Relaxed structures from a DFT study of interstitial Ru in MoSi2 (P6222)

They can include metastable forms and reference structures, such as a clean host or a free molecule. Learned potentials proposed many of the starting structures, and made any amorphous part.

A periodic cell (Mo24RuSi48, charge +4), relaxed in HSE06:
73
Lattice="0 -7.9397 -6.5772 0 -7.9397 6.5772 -9.1679 0 -6.5772" pbc="T T T"
Si -8.005 -8.67 -11.016
Mo -8.896 -4.675 -9.95
Mo -8.017 -9.952 -8.802
Si -5.717 -8.615 -8.817
Si -8.051 -7.205 -8.837
Mo -5.717 -5.983 -8.82
Si -7.469 -4.385 -8.194
Si -6.844 -13.251 -6.674
Si -6.799 -10.63 -6.707
Si -9.137 -14.671 -6.639
Mo -9.138 -11.966 -6.574
Si -4.576 -9.259 -6.613
Mo -6.876 -7.968 -6.618
Mo -2.267 -7.964 -6.605
Si -4.545 -6.706 -6.624
Mo -4.574 -4.021 -6.597
Si -9.162 -1.36 -6.612
Si -6.822 -2.664 -6.549
Si -6.739 -5.488 -6.388
Ru -7.789 -14.213 -4.729
Si -1.567 -4.563 -4.703
Si -7.91 -10.923 -4.646
Si -5.659 -15.313 -4.455
Si -5.758 -12.614 -4.435
Si -3.406 -11.306 -4.423
Mo -1.141 -9.955 -4.409
Mo -5.696 -9.935 -4.448
Si -3.416 -8.624 -4.413
Si -8.035 -8.533 -4.392
Si -5.702 -7.346 -4.406
Si -1.09 -7.281 -4.388
Mo -8.032 -6.006 -4.387
Mo -3.482 -6.008 -4.398
Si -5.739 -4.656 -4.358
Si -8.016 -3.36 -4.403
Si -3.536 -3.322 -4.381
Mo -5.72 -2.034 -4.39
Si -3.388 -12.603 -2.253
Si -5.559 -11.235 -2.312
Mo -8.042 -9.981 -2.255
Si -3.455 -15.282 -2.237
Mo -1.128 -13.943 -2.233
Si -1.148 -11.292 -2.214
Mo -3.412 -9.98 -2.241
Si -5.693 -8.648 -2.243
Si -1.108 -8.614 -2.236
Si -3.501 -7.368 -2.204
Si -8.029 -7.336 -2.201
Mo -5.732 -6.002 -2.22
Si -8.006 -4.655 -2.221
Si -3.472 -4.67 -2.181
Si -5.741 -3.366 -2.224
Mo -3.442 -2.022 -2.201
Mo -1.283 -6.037 -2.123
Si -1.255 -3.265 -2.105
Si -2.349 -13.341 -0.153
Si -0.004 -9.268 -0.053
Mo -6.828 -8.095 -0.106
Si -2.292 -10.652 -0.043
Si -4.569 -9.304 -0.043
Mo -2.289 -8.026 -0.01
Si -4.571 -6.708 -0.034
Si -0.004 -6.669 -0.026
Si -2.324 -5.305 0.015
Mo -4.591 -4.018 -0.005
Mo -0.026 -3.99 0.018
Si -2.307 -2.693 0.023
Mo -1.117 -10.006 2.183
Si -3.435 -8.648 2.161
Si -1.143 -7.33 2.152
Mo -3.432 -6.011 2.164
Si -1.163 -4.658 2.185
Si -1.112 -8.617 4.356

A periodic cell (Mo24RuSi48), relaxed in HSE06:
73
Lattice="0 -7.9397 -6.5772 0 -7.9397 6.5772 -9.1679 0 -6.5772" pbc="T T T"
Si -8.06 -8.605 -10.953
Mo -8.034 -9.925 -8.778
Si -8.049 -7.292 -8.759
Si -7.997 -4.608 -8.777
Si -5.695 -8.634 -8.68
Mo -5.73 -5.955 -8.678
Si -7.273 -13.062 -6.886
Mo -4.485 -11.757 -6.626
Si -6.849 -10.562 -6.553
Si -9.143 -9.255 -6.566
Si -4.568 -9.264 -6.571
Mo -6.868 -7.954 -6.553
Mo -2.304 -7.939 -6.56
Si -9.149 -6.652 -6.569
Si -4.574 -6.652 -6.562
Si -6.885 -5.258 -6.562
Mo -9.154 -3.971 -6.56
Mo -4.588 -3.956 -6.552
Si -6.892 -2.644 -6.571
Ru -5.727 -13.88 -5.757
Si -8.016 -11.28 -4.397
Si -3.395 -11.242 -4.378
Mo -1.146 -9.922 -4.385
Si -8.044 -8.607 -4.369
Si -3.461 -8.622 -4.421
Si -5.726 -7.284 -4.363
Si -1.128 -7.292 -4.374
Mo -8.006 -5.969 -4.381
Mo -3.454 -5.938 -4.382
Si -5.735 -4.621 -4.36
Si -1.164 -4.627 -4.362
Si -8.001 -3.285 -4.425
Si -3.414 -3.303 -4.367
Mo -8.105 -13.942 -4.342
Mo -5.74 -9.9 -4.335
Mo -5.724 -2.004 -4.337
Si -5.792 -15.374 -4.163
Si -5.667 -12.402 -4.154
Si -8.125 -4.564 -2.352
Si -3.338 -7.339 -2.35
Si -3.466 -15.242 -2.202
Mo -1.137 -13.892 -2.168
Si -3.414 -12.56 -2.182
Si -1.21 -11.242 -2.19
Mo -8.062 -9.955 -2.224
Mo -3.427 -9.927 -2.201
Si -5.684 -8.595 -2.161
Si -1.084 -8.61 -2.188
Si -8.085 -7.316 -2.187
Mo -5.731 -5.956 -2.156
Mo -1.158 -5.957 -2.169
Si -3.385 -4.597 -2.184
Si -5.779 -3.316 -2.156
Si -1.155 -3.308 -2.203
Mo -3.402 -1.956 -2.226
Si -5.768 -11.214 -2.099
Si -4.215 -6.839 -0.297
Mo -6.969 -8.082 -0.055
Si -0.05 -14.645 0.013
Si -2.309 -13.197 0.007
Mo -0.071 -11.853 -0.001
Si -2.312 -10.594 0.012
Si -4.61 -9.302 0.024
Mo -2.216 -7.997 -0.001
Si -2.252 -5.213 0.011
Si -2.277 -2.637 -0.013
Si -0.013 -1.334 -0.014
Mo -1.146 -9.923 2.174
Si -3.443 -8.569 2.183
Si -1.128 -7.282 2.215
Mo -3.35 -5.912 2.237
Si -1.164 -4.619 2.202
Si -1.142 -8.604 4.375

A periodic cell (Mo24RuSi48, charge -3, net moment 1 μB), relaxed in HSE06:
73
Lattice="0 -7.9397 -6.5772 0 -7.9397 6.5772 -9.1679 0 -6.5772" pbc="T T T"
Si -7.992 -8.606 -10.934
Mo -7.939 -9.951 -8.731
Si -5.646 -8.575 -8.744
Si -8.061 -7.346 -8.742
Mo -5.753 -5.971 -8.743
Si -7.981 -4.656 -8.736
Si -9.055 -14.605 -6.566
Si -6.84 -10.647 -6.55
Si -9.164 -9.32 -6.569
Si -4.573 -9.234 -6.566
Mo -6.849 -7.951 -6.581
Si -9.129 -6.678 -6.565
Si -4.537 -6.595 -6.569
Mo -9.151 -4.003 -6.565
Si -9.136 -1.31 -6.578
Si -6.834 -13.233 -6.536
Mo -9.007 -12 -6.452
Mo -2.269 -7.981 -6.528
Si -6.859 -5.271 -6.55
Mo -4.692 -3.919 -6.454
Si -6.868 -2.687 -6.535
Mo -1.088 -9.937 -4.464
Si -5.715 -15.253 -4.36
Si -5.727 -12.562 -4.384
Si -7.946 -11.279 -4.354
Si -3.376 -11.245 -4.398
Mo -5.75 -9.91 -4.405
Si -8.001 -8.626 -4.389
Si -3.477 -8.589 -4.372
Si -5.702 -7.286 -4.391
Mo -7.956 -6 -4.403
Si -5.759 -4.635 -4.353
Si -7.982 -3.355 -4.381
Mo -7.954 -13.95 -4.328
Si -1.068 -7.338 -4.331
Mo -3.425 -5.992 -4.303
Si -1.1 -4.62 -4.317
Si -3.436 -3.357 -4.316
Mo -5.747 -1.966 -4.33
Si -3.762 -12.592 -2.433
Si -0.762 -11.267 -2.439
Mo -3.544 -9.85 -2.266
Si -3.385 -15.182 -2.159
Si -5.787 -11.222 -2.157
Mo -7.994 -9.955 -2.166
Si -1.154 -8.68 -2.157
Si -5.699 -8.59 -2.206
Si -8.01 -7.327 -2.206
Si -3.459 -7.328 -2.179
Mo -5.712 -5.966 -2.165
Mo -1.131 -5.988 -2.162
Si -7.917 -4.699 -2.153
Si -3.388 -4.637 -2.153
Si -5.724 -3.325 -2.16
Si -1.151 -3.344 -2.154
Mo -3.41 -1.993 -2.161
Ru -2.264 -11.922 -1.095
Si -4.649 -9.25 0.007
Mo -6.851 -7.959 0.014
Si -4.567 -6.667 0
Si -2.279 -5.277 0.008
Mo -4.549 -3.976 0.013
Si -2.258 -2.702 0.006
Mo -2.264 -7.93 0.053
Si -2.089 -13.523 0.282
Si -2.449 -10.328 0.288
Mo -3.463 -5.985 2.122
Si -3.468 -8.58 2.248
Si -1.06 -7.325 2.208
Si -1.163 -4.671 2.182
Mo -1.112 -9.923 2.277
Mo -0.999 -6.068 4.311
Si -1.078 -8.589 4.4

A periodic cell (Mo24RuSi48, charge -1, net moment 1 μB), relaxed in HSE06:
73
Lattice="0 -7.9397 -6.5772 0 -7.9397 6.5772 -9.1679 0 -6.5772" pbc="T T T"
Si -8.063 -8.598 -10.958
Mo -8.033 -9.928 -8.779
Si -8.05 -7.294 -8.755
Si -8.003 -4.608 -8.778
Si -5.697 -8.643 -8.676
Mo -5.731 -5.955 -8.676
Si -7.25 -13.074 -6.882
Mo -4.49 -11.754 -6.636
Si -6.848 -10.572 -6.553
Si -9.144 -9.259 -6.564
Si -4.564 -9.264 -6.574
Mo -6.869 -7.958 -6.551
Mo -2.301 -7.941 -6.563
Si -9.153 -6.656 -6.571
Si -4.572 -6.653 -6.565
Si -6.887 -5.256 -6.565
Mo -9.156 -3.969 -6.562
Mo -4.588 -3.952 -6.552
Si -6.895 -2.645 -6.574
Ru -5.728 -13.89 -5.709
Si -8.015 -11.281 -4.398
Si -3.394 -11.249 -4.382
Mo -1.147 -9.923 -4.385
Si -8.047 -8.604 -4.369
Si -3.458 -8.621 -4.423
Si -5.722 -7.282 -4.369
Si -1.131 -7.287 -4.374
Mo -8.017 -5.967 -4.392
Mo -3.445 -5.941 -4.393
Si -5.739 -4.625 -4.365
Si -1.16 -4.63 -4.361
Si -8.002 -3.288 -4.425
Si -3.412 -3.307 -4.37
Mo -8.121 -13.931 -4.321
Mo -5.735 -9.894 -4.34
Mo -5.728 -2.011 -4.343
Si -5.79 -15.394 -4.149
Si -5.67 -12.388 -4.147
Si -3.345 -7.341 -2.348
Si -8.12 -4.568 -2.348
Si -3.462 -15.244 -2.203
Mo -1.131 -13.89 -2.16
Si -3.414 -12.558 -2.178
Si -1.208 -11.242 -2.187
Mo -8.068 -9.961 -2.231
Mo -3.429 -9.924 -2.202
Si -5.691 -8.589 -2.163
Si -1.087 -8.609 -2.186
Si -8.077 -7.308 -2.187
Mo -5.732 -5.956 -2.188
Mo -1.164 -5.96 -2.16
Si -3.39 -4.606 -2.184
Si -5.773 -3.321 -2.161
Si -1.157 -3.31 -2.203
Mo -3.397 -1.953 -2.231
Si -5.767 -11.207 -2.098
Si -4.218 -6.796 -0.299
Mo -6.966 -8.091 -0.065
Si -0.033 -14.646 0.013
Si -2.305 -13.194 0.006
Mo -0.065 -11.856 -0.001
Si -2.312 -10.591 0.013
Si -4.609 -9.282 0.024
Mo -2.222 -7.994 -0.001
Si -2.261 -5.208 0.012
Si -2.282 -2.636 -0.017
Si -0.009 -1.335 -0.018
Mo -1.147 -9.923 2.173
Si -3.446 -8.569 2.181
Si -1.133 -7.279 2.215
Si -1.162 -4.624 2.205
Mo -3.34 -5.921 2.255
Si -1.139 -8.602 4.376

A periodic cell (Mo24RuSi48, charge +1, net moment 1 μB), relaxed in HSE06:
73
Lattice="0 -7.9397 -6.5772 0 -7.9397 6.5772 -9.1679 0 -6.5772" pbc="T T T"
Si -7.989 -8.739 -11.024
Si -8.082 -7.188 -8.878
Mo -8.005 -9.944 -8.803
Si -5.71 -8.623 -8.798
Mo -5.752 -5.97 -8.799
Si -7.804 -4.542 -8.263
Si -6.854 -13.223 -6.657
Mo -9.157 -11.927 -6.657
Si -6.78 -10.615 -6.722
Si -9.13 -14.65 -6.629
Si -4.561 -9.254 -6.604
Mo -6.87 -7.953 -6.615
Mo -2.263 -7.958 -6.603
Si -9.153 -6.668 -6.579
Si -4.561 -6.695 -6.62
Mo -4.586 -4.009 -6.597
Si -6.837 -2.716 -6.584
Si -9.157 -1.362 -6.602
Si -6.771 -5.413 -6.427
Ru -7.701 -14.369 -4.763
Si -7.93 -10.778 -4.711
Si -1.564 -4.575 -4.664
Si -5.614 -15.359 -4.446
Si -5.817 -12.61 -4.418
Si -3.421 -11.283 -4.419
Mo -5.685 -9.904 -4.432
Mo -1.153 -9.94 -4.388
Si -3.409 -8.6 -4.399
Si -8.029 -8.488 -4.372
Si -5.705 -7.33 -4.398
Si -1.056 -7.24 -4.375
Mo -8.015 -5.998 -4.366
Mo -3.489 -5.995 -4.404
Si -5.726 -4.664 -4.356
Si -7.988 -3.366 -4.371
Si -3.526 -3.317 -4.372
Mo -5.71 -2.049 -4.376
Mo -8.72 -12.611 -3.726
Si -5.701 -11.278 -2.268
Si -3.458 -15.283 -2.225
Mo -1.138 -13.948 -2.228
Si -3.427 -12.583 -2.25
Si -1.171 -11.275 -2.212
Mo -8.053 -10.002 -2.248
Mo -3.425 -9.972 -2.241
Si -5.661 -8.643 -2.238
Si -1.112 -8.584 -2.227
Si -8.034 -7.345 -2.18
Si -3.462 -7.333 -2.181
Mo -5.717 -5.992 -2.2
Si -7.992 -4.649 -2.212
Si -3.412 -4.65 -2.167
Si -5.718 -3.373 -2.226
Si -1.116 -3.441 -2.158
Mo -3.418 -2.016 -2.196
Mo -1.279 -6.005 -2.039
Si -2.347 -13.313 -0.147
Si -0.001 -9.243 -0.066
Mo -6.81 -8.154 -0.134
Si -2.307 -10.646 -0.043
Si -4.569 -9.316 -0.042
Mo -2.288 -8.034 0.009
Si -4.581 -6.718 -0.027
Si -2.34 -5.298 0.043
Mo -4.599 -4 0.009
Si -2.271 -2.703 -0.008
Mo -0.041 -3.989 0.141
Mo -1.116 -9.974 2.144
Si -3.416 -8.661 2.169
Si -1.147 -7.33 2.172
Mo -3.444 -6.011 2.18
Si -1.19 -4.651 2.228
Si -1.12 -8.661 4.367

A periodic cell (Mo24RuSi48, charge +3, net moment 1 μB), relaxed in HSE06:
73
Lattice="0 -7.9397 -6.5772 0 -7.9397 6.5772 -9.1679 0 -6.5772" pbc="T T T"
Si -8.003 -8.679 -11.013
Mo -8.777 -4.668 -9.919
Mo -8.02 -9.948 -8.803
Si -5.723 -8.612 -8.815
Si -8.084 -7.186 -8.833
Mo -5.709 -5.975 -8.813
Si -7.413 -4.352 -8.136
Si -6.853 -13.247 -6.674
Si -6.807 -10.634 -6.704
Si -9.14 -14.661 -6.637
Mo -9.152 -11.957 -6.589
Si -4.578 -9.261 -6.618
Mo -6.88 -7.968 -6.617
Mo -2.265 -7.967 -6.606
Si -4.534 -6.708 -6.632
Mo -4.576 -4.012 -6.595
Si -9.165 -1.357 -6.619
Si -6.818 -2.643 -6.537
Si -6.723 -5.512 -6.37
Ru -7.774 -14.241 -4.732
Si -7.955 -10.899 -4.658
Si -1.501 -4.603 -4.628
Si -5.659 -15.316 -4.452
Mo -5.703 -9.932 -4.456
Si -5.774 -12.62 -4.435
Si -3.409 -11.307 -4.432
Mo -1.144 -9.961 -4.416
Si -3.422 -8.617 -4.416
Si -8.04 -8.526 -4.393
Si -5.7 -7.346 -4.407
Si -1.081 -7.295 -4.387
Mo -8.041 -6.001 -4.386
Mo -3.486 -6 -4.417
Si -5.732 -4.649 -4.355
Si -8.025 -3.361 -4.404
Si -3.509 -3.332 -4.392
Mo -5.723 -2.035 -4.386
Si -5.541 -11.229 -2.338
Mo -8.033 -9.965 -2.254
Si -3.451 -15.281 -2.239
Mo -1.137 -13.945 -2.232
Si -3.385 -12.608 -2.247
Si -1.156 -11.291 -2.22
Mo -3.413 -9.977 -2.25
Si -5.697 -8.646 -2.245
Si -1.118 -8.609 -2.233
Si -3.494 -7.355 -2.203
Si -8.037 -7.334 -2.201
Mo -5.738 -6.002 -2.223
Si -8.01 -4.651 -2.219
Si -3.469 -4.67 -2.186
Si -5.744 -3.362 -2.224
Mo -3.444 -2.02 -2.207
Mo -1.339 -6.047 -2.134
Si -1.263 -3.321 -2.132
Si -2.332 -13.315 -0.125
Si -0.011 -9.262 -0.054
Mo -6.828 -8.096 -0.109
Si -2.293 -10.653 -0.038
Si -4.567 -9.303 -0.045
Mo -2.296 -8.038 0.003
Si -4.578 -6.714 -0.036
Si -0.017 -6.665 -0.039
Si -2.34 -5.315 0.006
Mo -4.602 -4.014 -0.008
Mo -0.035 -4 0.001
Si -2.302 -2.697 0.006
Mo -1.123 -9.994 2.178
Si -3.436 -8.654 2.164
Si -1.148 -7.334 2.153
Mo -3.435 -6.011 2.16
Si -1.169 -4.664 2.179
Si -1.115 -8.628 4.356

A periodic cell (Mo24RuSi48, charge -2), relaxed in DD-RSH-CAM:
73
Lattice="0 -7.9397 -6.5772 0 -7.9397 6.5772 -9.1679 0 -6.5772" pbc="T T T"
Si -7.989 -8.604 -10.937
Mo -7.96 -9.943 -8.759
Mo -5.742 -5.976 -8.759
Si -5.649 -8.579 -8.747
Si -8.059 -7.34 -8.746
Si -7.983 -4.654 -8.738
Si -9.057 -14.618 -6.564
Si -6.844 -10.649 -6.553
Si -9.164 -9.324 -6.572
Si -4.575 -9.239 -6.568
Mo -6.851 -7.957 -6.59
Si -9.126 -6.676 -6.568
Si -4.538 -6.594 -6.57
Si -6.856 -5.268 -6.553
Mo -9.15 -3.994 -6.562
Si -9.137 -1.321 -6.572
Si -6.836 -13.238 -6.538
Mo -9.011 -12.005 -6.463
Mo -2.27 -8 -6.523
Mo -4.687 -3.916 -6.462
Si -6.865 -2.681 -6.537
Si -5.715 -15.249 -4.36
Si -5.731 -12.562 -4.383
Si -7.952 -11.278 -4.358
Si -3.386 -11.226 -4.4
Mo -5.747 -9.916 -4.408
Mo -1.085 -9.933 -4.424
Si -7.999 -8.629 -4.392
Si -3.482 -8.588 -4.367
Si -5.705 -7.287 -4.394
Mo -7.959 -5.997 -4.408
Si -5.753 -4.637 -4.357
Si -7.974 -3.355 -4.385
Mo -7.963 -13.947 -4.328
Si -1.077 -7.331 -4.327
Mo -3.428 -5.996 -4.308
Si -1.102 -4.618 -4.319
Si -3.435 -3.359 -4.317
Mo -5.739 -1.967 -4.33
Si -3.756 -12.577 -2.429
Si -0.773 -11.289 -2.436
Mo -1.002 -13.998 -2.259
Mo -3.543 -9.859 -2.258
Si -3.391 -15.189 -2.153
Si -5.789 -11.221 -2.157
Mo -7.995 -9.952 -2.169
Si -1.149 -8.673 -2.151
Si -5.703 -8.591 -2.207
Si -8.006 -7.326 -2.208
Si -3.456 -7.323 -2.175
Mo -5.712 -5.967 -2.169
Mo -1.128 -5.986 -2.163
Si -7.914 -4.7 -2.155
Si -3.392 -4.64 -2.156
Si -5.722 -3.325 -2.162
Si -1.148 -3.34 -2.157
Mo -3.412 -1.992 -2.162
Ru -2.266 -11.922 -1.078
Si -4.649 -9.237 0.01
Mo -6.85 -7.959 0.018
Si -4.563 -6.656 0.007
Si -2.278 -5.277 0.004
Mo -4.55 -3.983 0.015
Si -2.255 -2.702 0.005
Mo -2.261 -7.912 0.055
Si -2.087 -13.537 0.284
Si -2.454 -10.314 0.29
Si -1.053 -7.327 2.21
Mo -3.454 -5.981 2.154
Si -1.151 -4.693 2.174
Mo -1.111 -9.92 2.271
Si -3.459 -8.585 2.25
Si -1.083 -8.595 4.403

A periodic cell (Mo24RuSi48, charge -4), relaxed in DD-RSH-CAM:
73
Lattice="0 -7.9397 -6.5772 0 -7.9397 6.5772 -9.1679 0 -6.5772" pbc="T T T"
Si -8.021 -8.66 -10.903
Mo -5.735 -5.971 -8.751
Si -5.653 -8.583 -8.73
Si -8.055 -7.372 -8.724
Si -7.972 -4.663 -8.735
Mo -7.84 -9.98 -8.574
Si -9.066 -14.598 -6.557
Si -4.578 -9.22 -6.566
Mo -2.283 -7.947 -6.555
Si -9.127 -6.658 -6.565
Si -4.54 -6.591 -6.569
Mo -9.157 -4.015 -6.593
Si -9.147 -1.302 -6.599
Si -6.833 -13.262 -6.528
Si -6.807 -10.676 -6.51
Si -9.158 -9.317 -6.544
Mo -6.835 -7.893 -6.547
Si -6.861 -5.277 -6.54
Mo -4.674 -3.916 -6.47
Si -6.876 -2.697 -6.528
Mo -8.996 -12.027 -6.43
Mo -1.179 -9.982 -4.578
Si -5.731 -15.263 -4.356
Si -5.723 -12.575 -4.377
Si -3.396 -11.252 -4.412
Mo -5.741 -9.912 -4.403
Si -7.998 -8.611 -4.386
Si -3.476 -8.586 -4.395
Si -5.7 -7.269 -4.382
Mo -7.97 -5.974 -4.384
Si -5.772 -4.621 -4.353
Mo -7.96 -13.97 -4.311
Si -7.948 -11.281 -4.344
Si -1.079 -7.362 -4.35
Mo -3.428 -5.982 -4.325
Si -1.106 -4.636 -4.324
Si -3.437 -3.364 -4.315
Si -8.042 -3.303 -4.335
Mo -5.756 -1.972 -4.335
Si -0.694 -11.178 -2.5
Si -3.732 -12.596 -2.423
Mo -1.011 -13.998 -2.277
Mo -3.537 -9.843 -2.273
Si -3.397 -15.184 -2.169
Si -5.78 -11.226 -2.158
Mo -7.993 -9.951 -2.17
Si -1.133 -8.706 -2.167
Si -5.703 -8.589 -2.205
Si -8.016 -7.315 -2.201
Si -3.445 -7.326 -2.189
Mo -5.706 -5.977 -2.167
Mo -1.138 -6.004 -2.177
Si -3.391 -4.656 -2.159
Si -1.151 -3.353 -2.163
Mo -3.421 -1.998 -2.167
Si -7.908 -4.671 -2.132
Si -5.707 -3.341 -2.143
Ru -2.208 -11.865 -1.138
Si -4.652 -9.25 0.006
Mo -6.854 -7.965 0.015
Si -4.567 -6.673 -0.002
Si -2.278 -5.294 0.006
Mo -4.547 -4.009 0.014
Si -2.293 -2.717 -0.032
Mo -2.259 -7.923 0.061
Si -2.102 -13.488 0.243
Si -2.45 -10.325 0.296
Mo -3.471 -5.998 2.136
Si -3.469 -8.584 2.247
Si -1.056 -7.312 2.205
Si -1.172 -4.646 2.183
Mo -1.11 -9.922 2.282
Si -1.087 -8.577 4.397

A periodic cell (Mo24RuSi48, charge -1, net moment 1 μB), relaxed in DD-RSH-CAM:
73
Lattice="0 -7.9397 -6.5772 0 -7.9397 6.5772 -9.1679 0 -6.5772" pbc="T T T"
Si -7.67 -8.584 -10.707
Si -5.699 -8.579 -8.753
Si -7.957 -4.6 -8.761
Mo -7.989 -9.943 -8.712
Si -8.064 -7.246 -8.731
Mo -5.687 -5.931 -8.731
Si -8.992 -14.268 -6.84
Mo -2.408 -8.02 -6.666
Si -6.805 -13.191 -6.581
Mo -4.584 -11.909 -6.564
Si -6.852 -10.609 -6.566
Si -4.607 -9.246 -6.595
Mo -6.883 -7.93 -6.574
Si -4.574 -6.661 -6.587
Si -9.163 -6.649 -6.563
Si -6.87 -5.256 -6.572
Si -6.878 -2.613 -6.564
Mo -4.583 -3.97 -6.541
Ru -0.001 -7.938 -5.475
Si -5.658 -15.157 -4.395
Si -7.993 -11.275 -4.379
Si -3.44 -11.275 -4.352
Mo -5.733 -9.912 -4.395
Si -3.512 -8.66 -4.39
Si -8.03 -8.591 -4.402
Si -5.722 -7.271 -4.4
Mo -8.028 -5.941 -4.391
Mo -3.475 -5.947 -4.386
Si -1.117 -4.681 -4.407
Si -5.782 -4.588 -4.387
Si -8.053 -3.26 -4.41
Si -3.389 -3.348 -4.387
Mo -5.696 -1.989 -4.386
Mo -7.903 -13.816 -4.296
Si -5.732 -12.544 -4.348
Mo -1.27 -10.002 -4.298
Si -1.5 -7.291 -4.131
Si -3.494 -15.243 -2.205
Mo -1.17 -13.876 -2.249
Si -3.433 -12.583 -2.165
Si -1.22 -11.281 -2.184
Si -5.741 -11.237 -2.165
Mo -3.487 -9.95 -2.154
Mo -8.003 -9.944 -2.246
Si -5.679 -8.577 -2.203
Si -1.11 -8.632 -2.154
Si -8.023 -7.316 -2.239
Si -3.474 -7.302 -2.177
Mo -5.69 -5.919 -2.238
Si -7.968 -4.589 -2.225
Si -3.444 -4.625 -2.198
Si -1.207 -3.353 -2.226
Si -5.73 -3.318 -2.199
Mo -3.484 -2.022 -2.238
Mo -1.185 -5.939 -2.133
Si -0.181 -1.611 -0.261
Mo -6.757 -7.862 -0.089
Si -2.289 -13.265 0.012
Mo 0 -11.863 -0.018
Si -2.297 -10.623 0.007
Si -4.593 -9.22 -0.009
Si -0.007 -9.231 0.013
Mo -2.284 -7.951 0.004
Si -4.561 -6.635 -0.02
Si -2.316 -5.27 0.011
Mo -0.001 -4.016 -0.017
Si -2.365 -2.689 -0.006
Mo -1.144 -9.936 2.188
Si -3.448 -8.608 2.178
Si -1.139 -7.289 2.173
Mo -3.441 -5.966 2.181
Si -1.179 -4.604 2.198
Si -1.151 -8.567 4.337

A periodic cell (Mo24RuSi48, charge +2), relaxed in DD-RSH-CAM:
73
Lattice="0 -7.9397 -6.5772 0 -7.9397 6.5772 -9.1679 0 -6.5772" pbc="T T T"
Si -8.004 -8.686 -11.011
Mo -8.697 -4.674 -9.907
Mo -8.022 -9.945 -8.803
Si -5.727 -8.611 -8.811
Si -8.107 -7.168 -8.832
Mo -5.691 -5.973 -8.803
Si -7.382 -4.341 -8.105
Si -6.864 -13.244 -6.668
Si -6.813 -10.633 -6.7
Si -9.139 -14.643 -6.63
Mo -9.166 -11.943 -6.609
Si -4.579 -9.265 -6.621
Mo -6.881 -7.974 -6.614
Mo -2.26 -7.967 -6.609
Si -4.528 -6.713 -6.638
Mo -4.578 -4.009 -6.595
Si -9.165 -1.354 -6.624
Si -6.82 -2.633 -6.532
Si -6.713 -5.53 -6.357
Ru -7.757 -14.263 -4.728
Si -7.985 -10.904 -4.663
Si -1.462 -4.624 -4.585
Mo -5.706 -9.926 -4.459
Si -5.656 -15.318 -4.447
Si -5.782 -12.628 -4.431
Si -3.414 -11.304 -4.439
Mo -1.148 -9.962 -4.421
Si -3.423 -8.608 -4.415
Si -8.045 -8.529 -4.394
Si -5.701 -7.344 -4.405
Si -1.077 -7.298 -4.386
Mo -8.047 -5.999 -4.383
Mo -3.495 -5.99 -4.439
Si -5.73 -4.644 -4.352
Si -8.033 -3.362 -4.406
Si -3.496 -3.337 -4.394
Mo -5.726 -2.034 -4.383
Si -5.533 -11.222 -2.353
Mo -8.021 -9.954 -2.251
Mo -3.413 -9.973 -2.255
Si -3.446 -15.279 -2.242
Mo -1.145 -13.948 -2.234
Si -3.386 -12.613 -2.245
Si -1.161 -11.29 -2.225
Si -5.698 -8.644 -2.245
Si -1.123 -8.606 -2.23
Si -8.041 -7.333 -2.2
Si -3.487 -7.334 -2.204
Mo -5.743 -5.999 -2.222
Si -3.464 -4.676 -2.19
Si -8.015 -4.648 -2.218
Si -5.744 -3.36 -2.223
Si -1.265 -3.366 -2.154
Mo -3.447 -2.016 -2.21
Mo -1.371 -6.05 -2.136
Si -2.323 -13.3 -0.11
Si -0.015 -9.26 -0.054
Mo -6.829 -8.097 -0.11
Si -2.292 -10.65 -0.035
Si -4.566 -9.302 -0.047
Mo -2.296 -8.044 0.01
Si -4.58 -6.719 -0.037
Si -0.024 -6.663 -0.047
Si -2.351 -5.321 0.002
Mo -4.611 -4.014 -0.012
Mo -0.043 -4.006 -0.01
Si -2.297 -2.696 -0.007
Mo -1.129 -9.988 2.172
Si -3.433 -8.66 2.166
Si -1.152 -7.337 2.153
Mo -3.438 -6.01 2.155
Si -1.174 -4.666 2.176
Si -1.117 -8.639 4.354
